Cubic CdPbO3 from first principles

CdPbO3 was modelled from BaPbO3 (Pm-3m) by replacing Ba by Cd.

The geometry is from PBEsol (VASP, 520 eV cutoff) under symmetry constraints. Single-point runs followed with r2SCAN (VASP). Values from the machine-learned potential MACE-MPA-0 follow a separate relaxation.

Computing times, on virtual CPUs of a shared server
Method | k-points | One run
PBEsol (VASP) | 10×10×10 | 58 s on 1 CPU
r2SCAN (VASP) | 10×10×10 | 3.3 min on 1 CPU
MACE-MPA-0 | n/a | under 1 s on 1 CPU
One run is the wall time to compute the 5-atom cell from scratch, at fixed geometry with those k-points, plus any analysis of its bands, orbitals and charges, which differs between methods.

A machine-learned potential finds that this structure, once disturbed, distorts and gains at least 473 meV per atom. The density of states is a broadened average over interpolated bands, and can be 20% or more from the value at the Fermi level itself. The orbitals' densities at the program's own Fermi level add up to more than the PBEsol density of states. Two such values in three are over 10% too low, and some by half.

Formation energy (eV/atom): PBEsol gives −0.504, MACE-MPA-0 gives −0.599
Volume per atom (Å³): PBEsol gives 14.59, MACE-MPA-0 gives 14.76
Bulk modulus (GPa): MACE-MPA-0 gives 97
Density of states at E_F (states/eV per atom): PBEsol gives 0.13, r2SCAN gives 0.05

It has no band gap in PBEsol, and the states at the Fermi level are mainly O p.

At 0 K, MACE-MPA-0 finds it unstable, with imaginary vibration at the zone centre (down to 253i cm⁻¹).

The crystal is cubic (Pm-3m). Its primitive cell in POSCAR format:
CdPbO3
1.0
4.1781 0 0
0 4.1781 0
0 0 4.1781
O Cd Pb
3 1 1
Direct
0 0.5 0
0 0 0.5
0.5 0 0
0.5 0.5 0.5
0 0 0